Relaxed structures: Ga2PSb

In Ga2PSb, one P atom in 10 was replaced by S, Ge or As. All runs used one cell of 40 atoms, in which the atoms and the lattice relaxed.

S substituting for P in Ga2PSb (I-42d), 1 in 10, relaxed in r2SCAN:
{"group": "I-4", "cell": {"a": 13.001, "c": 11.538}, "sites": [["Ga", "8g", 0.0353, 0.858, 0.1249], ["Ga", "8g", 0.0422, 0.335, 0.3739], ["Ga", "8g", 0.0581, 0.3599, 0.8801], ["Ga", "8g", 0.0654, 0.843, 0.6251], ["Ga", "8g", 0.2342, 0.2574, 0.1256], ["P", "2a", 0, 0, 0], ["P", "8g", 0.0994, 0.1998, 0.2498], ["P", "8g", 0.0995, 0.7008, 0.4994], ["S", "2d", 0, 0.5, 0.75], ["Sb", "2b", 0, 0, 0.5], ["Sb", "2c", 0, 0.5, 0.25], ["Sb", "8g", 0.0999, 0.2, 0.7488], ["Sb", "8g", 0.1019, 0.7002, 0.0014]]}

S substituting for P in Ga2PSb (I-42d), 1 in 10, relaxed in PBEsol:
{"group": "I-4", "cell": {"a": 12.962, "c": 11.492}, "sites": [["Ga", "8g", 0.0351, 0.8581, 0.1247], ["Ga", "8g", 0.042, 0.3347, 0.3738], ["Ga", "8g", 0.0579, 0.3603, 0.8795], ["Ga", "8g", 0.0656, 0.843, 0.6252], ["Ga", "8g", 0.2336, 0.2577, 0.1253], ["P", "2a", 0, 0, 0], ["P", "8g", 0.0993, 0.1997, 0.2497], ["P", "8g", 0.0993, 0.7007, 0.4998], ["S", "2d", 0, 0.5, 0.75], ["Sb", "2b", 0, 0, 0.5], ["Sb", "2c", 0, 0.5, 0.25], ["Sb", "8g", 0.1002, 0.1999, 0.7485], ["Sb", "8g", 0.1021, 0.7001, 0.0014]]}

Ge substituting for P in Ga2PSb (I-42d), 1 in 10, relaxed in r2SCAN:
{"group": "I-4", "cell": {"a": 12.987, "c": 11.516}, "sites": [["Ga", "8g", 0.0339, 0.8578, 0.1263], ["Ga", "8g", 0.0425, 0.3351, 0.3749], ["Ga", "8g", 0.0597, 0.3646, 0.8787], ["Ga", "8g", 0.0651, 0.8421, 0.6243], ["Ga", "8g", 0.2381, 0.2561, 0.1271], ["Ge", "2d", 0, 0.5, 0.75], ["P", "2a", 0, 0, 0], ["P", "8g", 0.1013, 0.2002, 0.2505], ["P", "8g", 0.1016, 0.7019, 0.4968], ["Sb", "2b", 0, 0, 0.5], ["Sb", "2c", 0, 0.5, 0.25], ["Sb", "8g", 0.098, 0.1995, 0.7523], ["Sb", "8g", 0.0995, 0.7009, 0.0014]]}

Ge substituting for P in Ga2PSb (I-42d), 1 in 10, relaxed in PBEsol:
{"group": "I-4", "cell": {"a": 12.947, "c": 11.474}, "sites": [["Ga", "8g", 0.0335, 0.8579, 0.1265], ["Ga", "8g", 0.0424, 0.3349, 0.3749], ["Ga", "8g", 0.0599, 0.3649, 0.8792], ["Ga", "8g", 0.0654, 0.842, 0.6242], ["Ga", "8g", 0.2384, 0.2561, 0.1275], ["Ge", "2d", 0, 0.5, 0.75], ["P", "2a", 0, 0, 0], ["P", "8g", 0.1015, 0.2002, 0.2505], ["P", "8g", 0.1017, 0.7021, 0.4963], ["Sb", "2b", 0, 0, 0.5], ["Sb", "2c", 0, 0.5, 0.25], ["Sb", "8g", 0.0977, 0.1996, 0.7526], ["Sb", "8g", 0.0994, 0.7009, 0.0015]]}

As substituting for P in Ga2PSb (I-42d), 1 in 10, relaxed in r2SCAN:
{"group": "I-4", "cell": {"a": 12.981, "c": 11.522}, "sites": [["As", "2d", 0, 0.5, 0.75], ["Ga", "8g", 0.0345, 0.8578, 0.1257], ["Ga", "8g", 0.0425, 0.3351, 0.3746], ["Ga", "8g", 0.059, 0.3612, 0.8792], ["Ga", "8g", 0.0653, 0.8425, 0.6245], ["Ga", "8g", 0.2363, 0.2569, 0.1262], ["P", "2a", 0, 0, 0], ["P", "8g", 0.1005, 0.2001, 0.2501], ["P", "8g", 0.1007, 0.7012, 0.4981], ["Sb", "2b", 0, 0, 0.5], ["Sb", "2c", 0, 0.5, 0.25], ["Sb", "8g", 0.0991, 0.1991, 0.7502], ["Sb", "8g", 0.1004, 0.7006, 0.0014]]}

As substituting for P in Ga2PSb (I-42d), 1 in 10, relaxed in PBEsol:
{"group": "I-4", "cell": {"a": 12.943, "c": 11.479}, "sites": [["As", "2d", 0, 0.5, 0.75], ["Ga", "8g", 0.0342, 0.858, 0.1258], ["Ga", "8g", 0.0423, 0.3349, 0.3746], ["Ga", "8g", 0.0591, 0.3613, 0.8794], ["Ga", "8g", 0.0656, 0.8424, 0.6245], ["Ga", "8g", 0.2362, 0.2569, 0.1264], ["P", "2a", 0, 0, 0], ["P", "8g", 0.1006, 0.2001, 0.2501], ["P", "8g", 0.1008, 0.7013, 0.498], ["Sb", "2b", 0, 0, 0.5], ["Sb", "2c", 0, 0.5, 0.25], ["Sb", "8g", 0.099, 0.199, 0.7503], ["Sb", "8g", 0.1005, 0.7007, 0.0016]]}
